Relaxed structures: Sc3ZnAl2

Films of Sc3ZnAl2 were cut with (110) or (101) faces. Each has the bulk's composition, and bare surfaces. Indices refer to the conventional cell of the ordered crystal (P4/mmm). On the cubic axes of the simpler crystal in which Al and Zn aren't told apart, (110) is of the type {110} and (101) is of the type {310}. The in-plane lattice was held at the bulk's, and all atoms relaxed.

Sc3ZnAl2 (P4/mmm), relaxed in PBEsol:
{"group": "P4/mmm", "cell": {"a": 3.282, "c": 10.313}, "sites": [["Al", "2h", 0.5, 0.5, 0.1715], ["Sc", "1a", 0, 0, 0], ["Sc", "2g", 0, 0, 0.341], ["Zn", "1d", 0.5, 0.5, 0.5]]}

The (110) surface of Sc3ZnAl2 (P4/mmm), 9.3 Å film, relaxed in r2SCAN:
24
Lattice="10.3969 0 0 0 4.6794 0 0 0 19.9439" pbc="T T F"
Sc 0 2.34 6.247
Sc 3.522 2.34 6.312
Sc 6.874 2.34 6.312
Al 1.736 0 6.591
Zn 5.198 0 6.614
Al 8.661 0 6.591
Al 1.768 2.34 8.599
Zn 5.198 2.34 8.584
Al 8.629 2.34 8.599
Sc 3.549 0 8.928
Sc 6.848 0 8.928
Sc 0 0 8.954
Sc 0 2.34 10.99
Sc 3.549 2.34 11.016
Sc 6.848 2.34 11.016
Al 1.768 0 11.345
Al 8.629 0 11.345
Zn 5.198 0 11.36
Zn 5.198 2.34 13.33
Al 1.736 2.34 13.353
Al 8.661 2.34 13.353
Sc 3.522 0 13.631
Sc 6.874 0 13.631
Sc 0 0 13.697

The (110) surface of Sc3ZnAl2 (P4/mmm), 9.3 Å film, relaxed in PBEsol:
24
Lattice="10.3222 0 0 0 4.6402 0 0 0 19.9439" pbc="T T F"
Sc 0 2.32 6.287
Sc 3.497 2.32 6.357
Sc 6.825 2.32 6.357
Al 1.72 0 6.609
Al 8.602 0 6.609
Zn 5.161 0 6.652
Al 1.756 2.32 8.622
Zn 5.161 2.32 8.605
Al 8.566 2.32 8.622
Sc 3.525 0 8.936
Sc 6.797 0 8.936
Sc 0 0 8.96
Sc 0 2.32 10.984
Sc 3.525 2.32 11.008
Sc 6.797 2.32 11.008
Al 1.756 0 11.322
Zn 5.161 0 11.339
Al 8.566 0 11.322
Al 1.72 2.32 13.335
Zn 5.161 2.32 13.292
Al 8.602 2.32 13.335
Sc 3.497 0 13.587
Sc 6.825 0 13.587
Sc 0 0 13.657

The (101) surface of Sc3ZnAl2 (P4/mmm), 12.5 Å film, relaxed in r2SCAN:
24
Lattice="10.9107 0 0 0 3.3088 0 0 0 24.4904" pbc="T T F"
Sc 6.516 0 6.598
Al 1.243 1.654 6.697
Sc 9.892 0 7.266
Zn 4.288 1.654 7.277
Al 7.8 1.654 8.588
Sc 2.476 0 8.671
Al 0.179 1.654 9.409
Sc 5.523 0 9.523
Sc 9.005 0 10.703
Zn 3.535 1.654 10.824
Al 6.757 1.654 11.592
Sc 1.311 0 11.656
Sc 4.651 0 12.834
Al 10.117 1.654 12.898
Zn 2.427 1.654 13.667
Sc 7.868 0 13.787
Sc 0.44 0 14.967
Al 5.784 1.654 15.081
Sc 3.487 0 15.82
Al 9.073 1.654 15.903
Sc 6.981 0 17.225
Zn 1.674 1.654 17.213
Al 4.719 1.654 17.794
Sc 10.358 0 17.893

The (101) surface of Sc3ZnAl2 (P4/mmm), 12.5 Å film, relaxed in PBEsol:
24
Lattice="10.8311 0 0 0 3.2811 0 0 0 24.4904" pbc="T T F"
Sc 6.485 0 6.648
Al 1.247 1.641 6.729
Sc 9.816 0 7.307
Zn 4.242 1.641 7.338
Al 7.748 1.641 8.627
Sc 2.445 0 8.712
Al 0.163 1.641 9.441
Sc 5.48 0 9.541
Sc 8.933 0 10.727
Zn 3.514 1.641 10.833
Al 6.698 1.641 11.596
Sc 1.302 0 11.661
Sc 4.617 0 12.83
Al 10.052 1.641 12.894
Zn 2.405 1.641 13.657
Sc 7.817 0 13.763
Sc 0.439 0 14.95
Al 5.757 1.641 15.049
Sc 3.474 0 15.778
Al 9.002 1.641 15.863
Sc 6.934 0 17.183
Zn 1.677 1.641 17.152
Sc 10.265 0 17.842
Al 4.672 1.641 17.762
